Crystal record: CsBiSSe (R3m)

This crystal was modelled from CsBiSTe (R3m) by replacing Te by Se.

Method
Structure relaxed by HSE06 in our DFT code. Relaxed separately: r2SCAN (our DFT code), r2SCAN+SOC (our DFT code) and the machine-learned potential PET-OMat-S.

Computing times, on virtual CPUs of a shared AMD EPYC server
Method | k-points | One run
HSE06 (our DFT code) | 8×8×8 | 36 s on 6 CPUs
r2SCAN (our DFT code) | 8×8×8 | 55 s on 1 CPU
r2SCAN+SOC (our DFT code) | 8×8×8 | 87 s on 1 CPU
TASK (GPAW) | 8×8×8 | not given
DD-r2SCANH (our DFT code) | 5×5×5 | 51 s on 2 CPUs
PET-OMat-S | n/a | under 1 s on 1 CPU
One run is the wall time to compute the 4-atom cell from scratch, at fixed geometry with those k-points, plus any analysis of its bands, orbitals and charges, which differs between methods. One run of DD-r2SCANH (our DFT code) leaves out the run for its permittivity.

The formation energy's elemental references include the S8 molecule.

Structure
The crystal is trigonal (R3m). Its primitive cell in extended XYZ format, in Å:
4
Lattice="-4.2581 0.0001 -0.0001 2.129 -3.6877 0.0001 2.1289 1.2293 8.2226" pbc="T T T"
S 0 0 5.93
Se 0 -2.458 2.797
Cs 0 0 0.159
Bi 2.129 -1.229 4.432

Cs has 3 S at 3.47 and 3 Se at 3.61 Å; Bi has 3 S at 2.88 and 3 Se at 2.95 Å.

Properties
Band gap (eV): HSE06 gives 1.74, r2SCAN gives 1.48, r2SCAN+SOC gives 0.95
Formation energy (eV/atom): HSE06 gives −0.806, r2SCAN gives −0.909, r2SCAN+SOC gives −0.827, PET-OMat-S gives −0.766
Volume per atom (Å³): HSE06 gives 32.28, r2SCAN gives 32.47, r2SCAN+SOC gives 32.64, PET-OMat-S gives 33.11
Bulk modulus (GPa): PET-OMat-S gives 33
Harmonic-mean electron mass (m_e): HSE06 gives 0.221, r2SCAN gives 0.228, r2SCAN+SOC gives 0.248
Harmonic-mean hole mass (m_e): HSE06 gives 0.75, r2SCAN gives 0.78
Shear modulus (GPa): PET-OMat-S gives 18
Debye temperature from elasticity (K): PET-OMat-S gives 185

In HSE06 the gap is indirect.

Stability
At 0 K, PBEsol in our DFT code finds no imaginary vibration at the zone centre.